Monoclinic Ni2Cu3Au3 from first principles

Ni2Cu3Au3 was modelled from NiCu3 (R-3m; itself made from Cu by substitution) by replacing 50% of the Cu by Au in an ordered pattern.

The DFT code relaxed the cell in LDA, with the DFT code's soft PAW datasets, plane waves to 420 eV, Gaussian smearing of 0.1 eV. A copy was also relaxed with the machine-learned potential PET-OMat-S and r2SCAN.

Computing times, on virtual CPUs of a shared Intel Xeon (Granite Rapids) server
Method | k-points | One run
LDA | 15×9×5 | 2.8 min on 2 CPUs
r2SCAN | 15×9×5 | 2.4 min on 2 CPUs
PET-OMat-S | n/a | under 1 s on 1 CPU
One run is the wall time to compute the 8-atom cell from scratch, at fixed geometry with those k-points, plus any analysis of its bands, orbitals and charges, which differs between methods.

The density of states is a broadened average over interpolated bands, and can be 20% or more from the value at the Fermi level itself. The properties listed below are for a state with no moment on Ni. A review of the runs doubts the density of states, as the average over energy may be far from the value at the Fermi level itself, and can even change the other way.

Property | LDA | PET-OMat-S | r2SCAN
Formation energy (eV/atom) | 0.020 | 0.016 | 0.044
Volume per atom (Å³) | 12.87 | 13.87 | 13.53
Bulk modulus (GPa) | n/a | 153 | n/a
Density of states within 0.4 eV of E_F (states/eV per atom) | 0.60 | n/a | 0.60

It has no band gap in LDA, and the states at the Fermi level are mainly Ni d.

At 0 K, PET-OMat-S finds no imaginary vibration in a supercell of 64 atoms. Its LDA energy of mixing from NiCu3 and NiAu3 in the R-3m structure is −21 meV/atom.

The crystal is monoclinic (P2/m). Its primitive cell in extended XYZ format, in Å:
8
Lattice="2.7183 0 0 0 -4.4243 0.1976 0 1.8492 -8.6462" pbc="T T T"
Ni 0 0 0
Ni 1.359 -2.212 0.099
Au 0 0.41 -6.504
Au 0 -2.985 -1.945
Au 0 -1.288 -4.224
Cu 1.359 -1.819 -6.51
Cu 1.359 -0.756 -1.939
Cu 1.359 0.925 -4.323